Relaxed structures: Sn2GeSi

In Sn2GeSi, a fraction x of the Si atoms was replaced by Pb. Every composition used one cell of 16 atoms with 4 of these sites, and the atoms and the lattice relaxed.

Sn8Ge4PbSi3 (P3m1), relaxed in PBEsol (VASP):
{"group": "P3m1", "cell": {"a": 8.6, "c": 7.205}, "sites": [["Ge", "1a", 0, 0, 0.0488], ["Ge", "3d", 0.5139, 0.0278, 0.0501], ["Pb", "1b", "1/3", "2/3", 0.9487], ["Si", "3d", 0.3365, 0.1683, 0.9526], ["Sn", "1a", 0, 0, 0.4208], ["Sn", "1b", "1/3", "2/3", 0.5482], ["Sn", "3d", 0.3311, 0.1656, 0.5919], ["Sn", "3d", 0.506, 0.0121, 0.4166]]}

Sn4Ge2PbSi (Pm), relaxed in r2SCAN (VASP):
{"group": "Pm", "cell": {"a": 7.301, "b": 4.373, "c": 7.672, "beta": 90.06}, "sites": [["Ge", "1a", 0.9434, 0, 0.6918], ["Ge", "1b", 0.943, 0.5, 0.1371], ["Pb", "1a", 0.053, 0, 0.3338], ["Si", "1b", 0.047, 0.5, 0.8348], ["Sn", "1a", 0.4502, 0, 0.3371], ["Sn", "1a", 0.5764, 0, 0.6775], ["Sn", "1b", 0.4063, 0.5, 0.8328], ["Sn", "1b", 0.5808, 0.5, 0.1551]]}

Sn4Ge2PbSi (Pm), relaxed in PBEsol (VASP):
{"group": "Pm", "cell": {"a": 7.281, "b": 4.349, "c": 7.63, "beta": 90.08}, "sites": [["Ge", "1a", 0.9448, 0, 0.6927], ["Ge", "1b", 0.9436, 0.5, 0.1365], ["Pb", "1a", 0.0517, 0, 0.3347], ["Si", "1b", 0.0464, 0.5, 0.8338], ["Sn", "1a", 0.4488, 0, 0.3377], ["Sn", "1a", 0.5784, 0, 0.6784], ["Sn", "1b", 0.4047, 0.5, 0.832], ["Sn", "1b", 0.5816, 0.5, 0.1541]]}

Sn8Ge4Pb3Si (P3m1), relaxed in PBEsol (VASP):
{"group": "P3m1", "cell": {"a": 8.903, "c": 7.372}, "sites": [["Ge", "1b", "1/3", "2/3", 0.0631], ["Ge", "3d", 0.3616, 0.1808, 0.0615], ["Pb", "3d", 0.1656, 0.3312, 0.948], ["Si", "1c", "2/3", "1/3", 0.9555], ["Sn", "1b", "1/3", "2/3", 0.4206], ["Sn", "1c", "2/3", "1/3", 0.5994], ["Sn", "3d", 0.1651, 0.3302, 0.5548], ["Sn", "3d", 0.3457, 0.1728, 0.4228]]}

Sn2GePb (P3m1), relaxed in r2SCAN (VASP):
{"group": "P3m1", "cell": {"a": 4.549, "c": 7.5}, "sites": [["Ge", "1a", 0, 0, 0.9321], ["Pb", "1c", "2/3", "1/3", 0.0509], ["Sn", "1a", 0, 0, 0.5757], ["Sn", "1c", "2/3", "1/3", 0.4413]]}

Sn2GePb (P3m1), relaxed in PBEsol (VASP):
{"group": "P3m1", "cell": {"a": 4.527, "c": 7.473}, "sites": [["Ge", "1a", 0, 0, 0.0676], ["Pb", "1c", "2/3", "1/3", 0.9491], ["Sn", "1a", 0, 0, 0.4239], ["Sn", "1c", "2/3", "1/3", 0.5594]]}
